Crystal record: CaNb2Ir2 (I4/mmm)

The starting structure is a calculated one from the Open Quantum Materials Database.

The geometry is from r2SCAN (our DFT code, 500 eV cutoff) under symmetry constraints. Values from the hybrid HSE06 (our DFT code) follow a separate relaxation.

Computing times, on virtual CPUs of a shared Intel Xeon server
Method | k-points | One run
r2SCAN (our DFT code) | 8×8×8 | 59 s on 1 CPU
rSCAN (VASP) | 8×8×8 | not given
r2SCAN-L (VASP) | 8×8×8 | not given
HSE06 (our DFT code) | 7×7×7 | 80 s on 4 CPUs
HISS (our DFT code) | 7×7×7 | 68 s on 4 CPUs
PBEsol+DMFT (w2dynamics) | 10×10×10 | not given
One run is the wall time to compute the 5-atom cell from scratch, at fixed geometry with those k-points, plus any analysis of its bands, orbitals and charges, which differs between methods. DMFT's k-points and times are for primitive cells, which can have fewer atoms, and one run covers its bands and all the iterations of its loop.

The plasma energy is the unscreened one, from the bands' slopes on the Fermi surface, which was sampled on a fine grid of its own, and not on the k-mesh. It is not the plasmon's energy, which is shifted by transitions between bands. Among metals that have been measured, Drude fits to optical data mostly come within 10% of such values for simple and noble metals. They are up to about 40% lower for transition metals and their compounds, and lower still for strongly correlated ones. The mean over directions is a root mean square. Spin-orbit coupling can matter with Ir: in tests on metals with 5d elements, it lowered the plasma energy by 5% typically and 17% at most. The resistivity is only the part that phonons cause in a perfect, ordered crystal, by the Boltzmann equation with harmonic phonons and no thermal expansion. In tests, half of 74 compounds measured 1.1 to 2 times r2SCAN's value, or 1.2 to 2.1 times PBEsol's, in part from their defects. A quarter measured more, carbides often several times as much, and a few about a third less than was computed. Spin-orbit coupling is left out, and can matter with Ir: in tests with Ta, W, Re, Ir and Pt, leaving it out put the resistivity 4 to 36% low. The mean over directions is the inverse of the mean conductivity, and is near a polycrystal's value. HSE06 tends to make a metal's bands too wide and its moments too large, so a GGA is often nearer to measurement.

The crystal is tetragonal (I4/mmm). Its primitive cell in POSCAR format:
CaNb2Ir2
1.0
-4.4586 0 0
0 4.4586 0
2.2293 -2.2293 -5.1799
Ca Nb Ir
1 2 2
Direct
0 0 0
0.75 0.25 0.5
0.25 0.75 0.5
0.6252 0.6252 0.2504
0.3748 0.3748 0.7496

Method | Formation energy (eV/atom) | Volume per atom (Å³) | Resistivity from phonons at 300 K (mean over directions), in μΩ cm | Drude plasma energy (mean over directions), in eV
r2SCAN | −0.552 | 20.59 | 19.0 | 3.68
HSE06 | −0.551 | 20.38 | n/a | n/a

It has no band gap in r2SCAN. It has none in HSE06 or HISS either. PBEsol in our DFT code disagrees on the formation energy, giving −0.408 eV/atom. Dynamical mean-field theory (PBEsol+DMFT in w2dynamics; U = 3 eV and J = 0.48 eV on Nb d) describes the paramagnet at 600 K. Such results depend on U and J. The paramagnet is a Fermi liquid. It has a mass enhancement of 1.1 and no large unscreened d moment.

At 0 K, r2SCAN finds no imaginary vibration in a supercell of 135 atoms.